Relaxed structures: SiTe

In SiTe, every Si atom was replaced by Ge or Sn. Each began in the structure of SiTe, and the atoms and the lattice relaxed within its symmetry.

GeTe (Cmcm), relaxed in rev-vdW-DF2 (Quantum ESPRESSO) (doubtful: two programs disagree under rev-vdW-DF2):
{"group": "Cmcm", "cell": {"a": 4.015, "b": 14.198, "c": 4.31}, "sites": [["Ge", "4c", 0, 0.0472, 0.75], ["Te", "4c", 0, 0.3307, 0.25]]}

SnTe (Cmc21), relaxed in r2SCAN+rVV10 (VASP):
{"group": "Cmc2_1", "cell": {"a": 4.475, "b": 12.36, "c": 4.671}, "sites": [["Sn", "4a", 0, 0.1253, 0.7701], ["Te", "4a", 0, 0.3608, 0.8387]]}

SnTe (Cmc21), relaxed in rev-vdW-DF2 (Quantum ESPRESSO):
{"group": "Cmc2_1", "cell": {"a": 4.492, "b": 12.355, "c": 4.631}, "sites": [["Sn", "4a", 0, 0.1271, 0.7804], ["Te", "4a", 0, 0.3652, 0.8284]]}

GeTe (Cmc21), held on the lattice of SiTe, relaxed in r2SCAN+rVV10 (VASP):
{"group": "Cmc2_1", "cell": {"a": 3.84, "b": 14.725, "c": 4.066}, "sites": [["Ge", "4a", 0, 0.047, 0.9908], ["Te", "4a", 0, 0.3403, 0.618]]}

GeTe (Cmc21), held on the lattice of SiTe, relaxed in rev-vdW-DF2 (Quantum ESPRESSO):
{"group": "Cmc2_1", "cell": {"a": 3.883, "b": 14.295, "c": 4.081}, "sites": [["Ge", "4a", 0, 0.0498, 0.9727], ["Te", "4a", 0, 0.3352, 0.6361]]}
